Relaxed structures: BaCa2PbO

One point defect at a time was put into BaCa2PbO: Ba vacancy; Pb vacancy. The perfect cell has 30 atoms. Its lattice was held, and the atoms relaxed.

A neutral Ba vacancy in BaCa2PbO (P4/mmm), 30-atom cell, relaxed in PBE (Quantum ESPRESSO):
{"group": "C2", "cell": {"a": 14.721, "b": 10.052, "c": 11.872, "beta": 111.89}, "sites": [["Ba", "2b", 0, 0.5827, 0.5], ["Ba", "4c", 0.1607, 0.5832, 0.1698], ["Ba", "4c", 0.1645, 0.0828, 0.1666], ["Ca", "4c", 0.069, 0.2947, 0.3614], ["Ca", "4c", 0.0787, 0.8489, 0.3577], ["Ca", "4c", 0.0811, 0.5939, 0.8297], ["Ca", "4c", 0.0879, 0.0718, 0.8213], ["Ca", "4c", 0.2431, 0.3325, 0.9935], ["Ca", "4c", 0.2486, 0.5823, 0.4895], ["O", "4c", 0.0833, 0.6096, 0.3387], ["O", "4c", 0.0837, 0.0783, 0.3319], ["O", "4c", 0.2488, 0.5838, 0.0024], ["Pb", "2a", 0, 0.3315, 0], ["Pb", "2a", 0, 0.8354, 0], ["Pb", "4c", 0.1672, 0.332, 0.6691], ["Pb", "4c", 0.1697, 0.8341, 0.6691]]}

A neutral Pb vacancy in BaCa2PbO (P4/mmm), 30-atom cell, relaxed in PBE (Quantum ESPRESSO):
{"group": "C2/m", "cell": {"a": 14.721, "b": 10.052, "c": 11.872, "beta": 111.89}, "sites": [["Ba", "4h", 0, 0.2623, 0.5], ["Ba", "8j", 0.145, 0.2219, 0.1511], ["Ca", "4f", 0.25, 0.25, 0.5], ["Ca", "4i", 0.073, 0, 0.3486], ["Ca", "4i", 0.0862, 0.5, 0.3191], ["Ca", "4i", 0.2392, 0.5, 0.0195], ["Ca", "8j", 0.0996, 0.2491, 0.8211], ["O", "4e", 0.25, 0.25, 0], ["O", "8j", 0.0779, 0.2478, 0.3319], ["Pb", "2b", 0, 0.5, 0], ["Pb", "4i", 0.1738, 0.5, 0.6697], ["Pb", "4i", 0.1768, 0, 0.666]]}
